Relaxed structures: RuCo2CuAl4

One point defect at a time was put into RuCo2CuAl4: Al vacancy (next to 4 Co, 3 Cu and 1 Ru); Co vacancy; Cu vacancy. The perfect cell has 32 atoms. Its lattice was held, and the atoms relaxed.

RuCo2CuAl4 (R-3m), relaxed in optPBE-vdW (VASP):
{"group": "R-3m", "cell": {"a": 4.151, "c": 20.333}, "sites": [["Al", "6c", 0, 0, 0.1257], ["Al", "6c", 0, 0, 0.3754], ["Co", "6c", 0, 0, 0.2513], ["Cu", "3a", 0, 0, 0], ["Ru", "3b", 0, 0, 0.5]]}

A neutral Al vacancy (next to 4 Co, 3 Cu and 1 Ru) in RuCo2CuAl4 (R-3m), 32-atom cell, relaxed in r2SCAN (our DFT code):
{"group": "R3m", "cell": {"a": 8.209, "c": 20.097}, "sites": [["Al", "3a", 0, 0, 0.1241], ["Al", "3a", 0, 0, 0.3742], ["Al", "3a", 0, 0, 0.6256], ["Al", "9b", 0.0005, 0.5002, 0.875], ["Al", "9b", 0.0012, 0.5006, 0.1242], ["Al", "9b", 0.0035, 0.5017, 0.6254], ["Al", "9b", 0.1667, 0.3335, 0.708], ["Co", "3a", 0, 0, 0.2478], ["Co", "3a", 0, 0, 0.7539], ["Co", "9b", 0.1671, 0.3343, 0.0848], ["Co", "9b", 0.1679, 0.3357, 0.5809], ["Cu", "3a", 0, 0, 0.4999], ["Cu", "9b", 0.0119, 0.506, 0.5016], ["Ru", "3a", 0, 0, 0.0003], ["Ru", "9b", 0.0002, 0.5001, 0.9996]]}

A neutral Al vacancy (next to 4 Co, 3 Cu and 1 Ru) in RuCo2CuAl4 (R-3m), 32-atom cell, relaxed in PBEsol (our DFT code):
{"group": "R3m", "cell": {"a": 8.2, "c": 20.081}, "sites": [["Al", "3a", 0, 0, 0.1244], ["Al", "3a", 0, 0, 0.3742], ["Al", "3a", 0, 0, 0.6254], ["Al", "9b", 0.001, 0.5005, 0.8748], ["Al", "9b", 0.0012, 0.5006, 0.1243], ["Al", "9b", 0.0036, 0.5018, 0.6253], ["Al", "9b", 0.1667, 0.3335, 0.7082], ["Co", "3a", 0, 0, 0.248], ["Co", "3a", 0, 0, 0.7538], ["Co", "9b", 0.1672, 0.3343, 0.0846], ["Co", "9b", 0.1679, 0.3357, 0.5809], ["Cu", "3a", 0, 0, 0.4999], ["Cu", "9b", 0.0152, 0.5076, 0.502], ["Ru", "3a", 0, 0, 0.0002], ["Ru", "9b", 0.0001, 0.5001, 0.9995]]}

A neutral Al vacancy (next to 4 Co, 3 Cu and 1 Ru) in RuCo2CuAl4 (R-3m), 32-atom cell, relaxed in optPBE-vdW (VASP):
{"group": "R3m", "cell": {"a": 8.302, "c": 20.333}, "sites": [["Al", "3a", 0, 0, 0.1247], ["Al", "3a", 0, 0, 0.3739], ["Al", "3a", 0, 0, 0.6256], ["Al", "9b", 0.0001, 0.5001, 0.3746], ["Al", "9b", 0.0012, 0.5006, 0.1239], ["Al", "9b", 0.0017, 0.5008, 0.8749], ["Al", "9b", 0.0047, 0.5023, 0.6255], ["Co", "3a", 0, 0, 0.2478], ["Co", "3a", 0, 0, 0.7532], ["Co", "9b", 0.1672, 0.3344, 0.0849], ["Co", "9b", 0.1673, 0.3345, 0.5807], ["Cu", "3a", 0, 0, 0.4999], ["Cu", "9b", 0.0179, 0.509, 0.5023], ["Ru", "3a", 0, 0, 0.0011], ["Ru", "9b", 0.0004, 0.5002, 0.9994]]}

A neutral Co vacancy in RuCo2CuAl4 (R-3m), 32-atom cell, relaxed in r2SCAN (our DFT code):
{"group": "R3m", "cell": {"a": 8.209, "c": 20.097}, "sites": [["Al", "3a", 0, 0, 0.1285], ["Al", "3a", 0, 0, 0.3771], ["Al", "3a", 0, 0, 0.6245], ["Al", "3a", 0, 0, 0.8749], ["Al", "9b", 0.0007, 0.5003, 0.1257], ["Al", "9b", 0.0012, 0.5006, 0.6241], ["Al", "9b", 0.0028, 0.5014, 0.8742], ["Al", "9b", 0.1672, 0.3344, 0.7084], ["Co", "3a", 0, 0, 0.7469], ["Co", "9b", 0.0003, 0.5001, 0.251], ["Co", "9b", 0.1677, 0.3353, 0.0808], ["Cu", "3a", 0, 0, 0.0008], ["Cu", "9b", 0.1693, 0.3386, 0.335], ["Ru", "3a", 0, 0, 0.5007], ["Ru", "9b", 0.0026, 0.5013, 0.4994]]}

A neutral Co vacancy in RuCo2CuAl4 (R-3m), 32-atom cell, relaxed in PBEsol (our DFT code):
{"group": "R3m", "cell": {"a": 8.2, "c": 20.081}, "sites": [["Al", "3a", 0, 0, 0.1284], ["Al", "3a", 0, 0, 0.3766], ["Al", "3a", 0, 0, 0.6246], ["Al", "3a", 0, 0, 0.875], ["Al", "9b", 0.0002, 0.5001, 0.6241], ["Al", "9b", 0.0009, 0.5004, 0.1256], ["Al", "9b", 0.0032, 0.5016, 0.8744], ["Al", "9b", 0.1673, 0.3346, 0.7083], ["Co", "3a", 0, 0, 0.7471], ["Co", "9b", 0.0003, 0.5001, 0.251], ["Co", "9b", 0.1676, 0.3353, 0.081], ["Cu", "3a", 0, 0, 0.0006], ["Cu", "9b", 0.1693, 0.3385, 0.335], ["Ru", "3a", 0, 0, 0.5007], ["Ru", "9b", 0.0027, 0.5013, 0.4993]]}

A neutral Co vacancy in RuCo2CuAl4 (R-3m), 32-atom cell, relaxed in optPBE-vdW (VASP):
{"group": "R3m", "cell": {"a": 8.302, "c": 20.333}, "sites": [["Al", "3a", 0, 0, 0.1292], ["Al", "3a", 0, 0, 0.3772], ["Al", "3a", 0, 0, 0.6246], ["Al", "3a", 0, 0, 0.8747], ["Al", "9b", 0.0007, 0.5003, 0.6238], ["Al", "9b", 0.0007, 0.5004, 0.1259], ["Al", "9b", 0.0032, 0.5016, 0.874], ["Al", "9b", 0.1671, 0.3342, 0.7085], ["Co", "3a", 0, 0, 0.7469], ["Co", "9b", 0.0004, 0.5002, 0.2512], ["Co", "9b", 0.1678, 0.3355, 0.0806], ["Cu", "3a", 0, 0, 0.0009], ["Cu", "9b", 0.1685, 0.3369, 0.3347], ["Ru", "3a", 0, 0, 0.5009], ["Ru", "9b", 0.0023, 0.5011, 0.4994]]}

A neutral Cu vacancy in RuCo2CuAl4 (R-3m), 32-atom cell, relaxed in r2SCAN (our DFT code):
{"group": "R-3m", "cell": {"a": 8.209, "c": 20.097}, "sites": [["Al", "6c", 0, 0, 0.1211], ["Al", "6c", 0, 0, 0.3759], ["Al", "18h", 0.001, 0.5005, 0.8742], ["Al", "18h", 0.0188, 0.5094, 0.6264], ["Co", "6c", 0, 0, 0.253], ["Co", "18h", 0.0055, 0.5027, 0.2506], ["Cu", "9e", 0, 0.5, 0], ["Ru", "3b", 0, 0, 0.5], ["Ru", "9d", 0, 0.5, 0.5]]}

A neutral Cu vacancy in RuCo2CuAl4 (R-3m), 32-atom cell, relaxed in PBEsol (our DFT code):
{"group": "R-3m", "cell": {"a": 8.2, "c": 20.081}, "sites": [["Al", "6c", 0, 0, 0.121], ["Al", "6c", 0, 0, 0.3756], ["Al", "18h", 0.0013, 0.5007, 0.8745], ["Al", "18h", 0.0178, 0.5089, 0.6265], ["Co", "6c", 0, 0, 0.2528], ["Co", "18h", 0.0053, 0.5026, 0.2503], ["Cu", "9e", 0, 0.5, 0], ["Ru", "3b", 0, 0, 0.5], ["Ru", "9d", 0, 0.5, 0.5]]}

A neutral Cu vacancy in RuCo2CuAl4 (R-3m), 32-atom cell, relaxed in optPBE-vdW (VASP):
{"group": "R-3m", "cell": {"a": 8.302, "c": 20.333}, "sites": [["Al", "6c", 0, 0, 0.1214], ["Al", "6c", 0, 0, 0.3759], ["Al", "18h", 0.0013, 0.5006, 0.8741], ["Al", "18h", 0.0194, 0.5097, 0.6263], ["Co", "6c", 0, 0, 0.2532], ["Co", "18h", 0.0047, 0.5024, 0.2508], ["Cu", "9e", 0, 0.5, 0], ["Ru", "3b", 0, 0, 0.5], ["Ru", "9d", 0, 0.5, 0.5]]}
